Computed properties of GaGeP (P3m1)

GaGeP was built from AlGeP (P3m1) by replacing Al by Ga.

How was it computed?
We optimised the atoms and lattice with plane-wave r2SCAN in VASP, keeping the symmetry. We then ran the hybrid HSE06 (VASP) on the result. For comparison we relaxed it with PBEsol (VASP) and the machine-learned potential PET-OMat-S.

Computing times, on virtual CPUs of a shared Intel Xeon server
Method | k-points | One run
r2SCAN (VASP) | 11×11×4 | 4.9 min on 1 CPU
PBEsol (VASP) | 11×11×4 | 97 s on 1 CPU
OFR2 (VASP) | 11×11×4 | 2.4 min on 1 CPU
HSE06 (VASP) | 10×10×4 | 16 min on 16 CPUs
HSE06+BSE (VASP) | 10×10×4 | 43 min on 16 CPUs
PET-OMat-S | n/a | under 1 s on 1 CPU
One run is the wall time to compute the 6-atom cell from scratch, at fixed geometry with those k-points, plus any analysis of its bands, orbitals and charges, which differs between methods. HSE06 (VASP) takes its exact exchange from every second k-point along each axis. The time of a method with +BSE in its name includes its semilocal bands and screening, but not the run whose gap it borrows.

The formation energy's elemental references include orthorhombic P. Optical values are for the mean permittivity over polarisations, from direct transitions, broadened by 0.1 eV or more, and lack excitons, local fields and phonons. They have a k-mesh of their own (18×18×6), which can leave them a few per cent off. For HSE06 they come from the transitions of r2SCAN, all moved by the difference between the direct gaps, which can jump by a few tenths of an eV where that gap changes its k-point or its bands. The onset of absorption is not the band gap. In tests on known crystals, it was typically 23% too low in PBEsol and 8% too low in r2SCAN, but 9% too high with the hybrid HSE06. In tests on transparent crystals, the index at 589 nm was typically 11% too high in PBEsol and 6% too high in r2SCAN, and 3 or 4% off with the hybrid HSE06.

Where are the atoms?
The crystal is trigonal (P3m1). Its primitive cell in JSON:
{"lattice_angstrom": [[3.9076, 0.0, 0.0], [-1.9538, 3.3841, 0.0], [0.0, 0.0, 9.5856]], "species": ["Ga", "Ga", "P", "P", "Ge", "Ge"], "fractional": [[0.0, 0.0, 0.9978], [0.3333, 0.6667, 0.3252], [0.3333, 0.6667, 0.0803], [0.6667, 0.3333, 0.4065], [0.0, 0.0, 0.741], [0.6667, 0.3333, 0.6519]]}

What does the calculation predict?
Property | r2SCAN | HSE06 | PBEsol | PET-OMat-S
Band gap (eV) | 1.08 | 1.51 | 0.69 | n/a
Formation energy (eV/atom) | −0.309 | n/a | −0.236 | −0.245
Volume per atom (Å³) | 21.13 | n/a | 21.01 | 21.90
Onset of strong absorption (10 per μm), in eV | 2.35 | 2.74 | 1.97 | n/a
Reflectance at 589 nm (%) | 37.3 | 33.5 | 44.9 | n/a
Refractive index at 589 nm | 4.12 | 3.74 | 4.91 | n/a

In r2SCAN the gap is indirect; the valence edge is mainly Ge p; the conduction edge is mainly Ga s, Ge s and P s.

What is known of its stability?
At 0 K, PET-OMat-S finds no imaginary vibration in a supercell of 24 atoms.